Relaxed structures: WC

Biaxial strain was applied to WC in the (110) plane. Positive strain is tensile. The atoms and the rest of the lattice relaxed, so that the only stress is the imposed one.

WC (Fm-3m), -0.5% biaxial strain in the (110) plane, relaxed in PBEsol:
{"group": "Immm", "cell": {"a": 3.057, "b": 3.087, "c": 4.324}, "sites": [["C", "2c", 0, 0, 0.5], ["W", "2a", 0, 0, 0]]}

WC (Fm-3m), -1% biaxial strain in the (110) plane, relaxed in PBEsol:
{"group": "Immm", "cell": {"a": 3.042, "b": 3.1, "c": 4.302}, "sites": [["C", "2c", 0, 0, 0.5], ["W", "2a", 0, 0, 0]]}

WC (Fm-3m), -1.5% biaxial strain in the (110) plane, relaxed in PBEsol:
{"group": "Immm", "cell": {"a": 3.026, "b": 3.114, "c": 4.28}, "sites": [["C", "2c", 0, 0, 0.5], ["W", "2a", 0, 0, 0]]}

WC (Fm-3m), -1.5% biaxial strain in the (110) plane, other dimensions held, relaxed in PBEsol:
{"group": "Immm", "cell": {"a": 3.026, "b": 3.073, "c": 4.28}, "sites": [["C", "2c", 0, 0, 0.5], ["W", "2a", 0, 0, 0]]}
